Relaxed structures: Y2AsSb

In Y2AsSb, one Y atom in 14 was replaced by Dy, Hf or Pb. All runs used one cell of 28 atoms, in which the atoms and the lattice relaxed.

Hf substituting for Y in Y2AsSb (R-3m), 1 in 14, relaxed in r2SCAN:
{"group": "R3", "cell": {"a": 11.154, "c": 20.829}, "sites": [["As", "3a", 0, 0, 0.5002], ["As", "9b", 0.0444, 0.8166, 0.1691], ["As", "9b", 0.1432, 0.4276, 0.4999], ["Hf", "3a", 0, 0, 0.2422], ["Sb", "3a", 0, 0, 0.9999], ["Sb", "9b", 0.0483, 0.8091, 0.6668], ["Sb", "9b", 0.1499, 0.4388, 0.9976], ["Y", "3a", 0, 0, 0.7555], ["Y", "9b", 0.0454, 0.8065, 0.4234], ["Y", "9b", 0.0494, 0.8107, 0.9114], ["Y", "9b", 0.1391, 0.428, 0.7544], ["Y", "9b", 0.1427, 0.4282, 0.2448]]}

Hf substituting for Y in Y2AsSb (R-3m), 1 in 14, relaxed in PBEsol:
{"group": "R3", "cell": {"a": 10.988, "c": 20.604}, "sites": [["As", "3a", 0, 0, 0.5002], ["As", "9b", 0.0443, 0.816, 0.1688], ["As", "9b", 0.1434, 0.4277, 0.5001], ["Hf", "3a", 0, 0, 0.2416], ["Sb", "3a", 0, 0, 0], ["Sb", "9b", 0.0482, 0.8091, 0.6667], ["Sb", "9b", 0.1498, 0.4391, 0.9978], ["Y", "3a", 0, 0, 0.7559], ["Y", "9b", 0.045, 0.8058, 0.424], ["Y", "9b", 0.0496, 0.8107, 0.9112], ["Y", "9b", 0.1386, 0.4278, 0.7545], ["Y", "9b", 0.1427, 0.428, 0.2444]]}

Pb substituting for Y in Y2AsSb (R-3m), 1 in 14, relaxed in r2SCAN:
{"group": "R3", "cell": {"a": 11.258, "c": 21.103}, "sites": [["As", "3a", 0, 0, 0.5009], ["As", "9b", 0.045, 0.2367, 0.1665], ["As", "9b", 0.1347, 0.7169, 0.5022], ["Pb", "3a", 0, 0, 0.7525], ["Sb", "3a", 0, 0, 0.9992], ["Sb", "9b", 0.0507, 0.2466, 0.6656], ["Sb", "9b", 0.1431, 0.7136, 0.0002], ["Y", "3a", 0, 0, 0.2442], ["Y", "9b", 0.0484, 0.2382, 0.4228], ["Y", "9b", 0.0497, 0.2363, 0.9088], ["Y", "9b", 0.1417, 0.7127, 0.756], ["Y", "9b", 0.1465, 0.717, 0.2457]]}

Pb substituting for Y in Y2AsSb (R-3m), 1 in 14, relaxed in PBEsol:
{"group": "R3", "cell": {"a": 11.092, "c": 20.854}, "sites": [["As", "3a", 0, 0, 0.5007], ["As", "9b", 0.0451, 0.2368, 0.1664], ["As", "9b", 0.1351, 0.7171, 0.5021], ["Pb", "3a", 0, 0, 0.7543], ["Sb", "3a", 0, 0, 0.9992], ["Sb", "9b", 0.051, 0.2464, 0.6657], ["Sb", "9b", 0.1428, 0.7135, 0.0001], ["Y", "3a", 0, 0, 0.2439], ["Y", "9b", 0.0479, 0.2377, 0.4228], ["Y", "9b", 0.05, 0.2365, 0.9086], ["Y", "9b", 0.1419, 0.7124, 0.7562], ["Y", "9b", 0.147, 0.7175, 0.2454]]}
